Relaxed structures: PbCdS2

Films of PbCdS2 with (100) faces were cut to different thicknesses. Each has the bulk's composition, and bare surfaces. Indices refer to the conventional cell of the ordered crystal (Pmn21). The in-plane lattice was held at the bulk's, and all atoms relaxed.

The (100) surface of PbCdS2 (Pmn21), 3.9 Å film, relaxed in PBEsol (VASP):
8
Lattice="7.0929 0 0 0 6.877 0 0 0 14.9371" pbc="T T F"
Pb 5.314 1.72 6.527
S 3.181 3.691 6.652
S 0.368 6.62 6.653
Cd 1.766 1.724 7.283
Cd 5.327 5.162 7.654
S 3.911 0.252 8.285
S 6.725 3.181 8.284
Pb 1.779 5.158 8.41

The (100) surface of PbCdS2 (Pmn21), 5.8 Å film, relaxed in PBEsol (VASP):
12
Lattice="7.0929 0 0 0 6.877 0 0 0 16.8742" pbc="T T F"
S 3.555 4.259 6.384
Pb 5.588 1.311 6.456
S 6.63 5.884 6.546
Cd 2.212 2.396 6.964
S 3.571 0.69 8.437
S 0.078 2.583 8.437
Cd 5.094 4.799 8.437
Pb 1.575 5.489 8.437
Cd 2.212 2.396 9.91
S 6.63 5.884 10.329
Pb 5.588 1.311 10.418
S 3.555 4.259 10.49

The (100) surface of PbCdS2 (Pmn21), 7.7 Å film, relaxed in PBEsol (VASP):
16
Lattice="7.0929 0 0 0 6.877 0 0 0 18.8113" pbc="T T F"
S 6.835 6.177 5.881
S 3.082 3.566 6.352
Pb 5.659 1.723 6.493
Cd 4.802 5.169 6.625
Pb 1.291 5.352 7.924
S 3.954 0.304 8.213
Cd 2.508 2.344 8.501
S 0.025 2.874 8.458
Cd 4.585 5.783 10.31
S 7.067 6.312 10.353
S 3.139 3.742 10.598
Pb 5.802 1.913 10.888
Cd 2.291 1.731 12.186
Pb 1.434 5.161 12.318
S 4.011 0.127 12.459
S 0.258 2.739 12.93
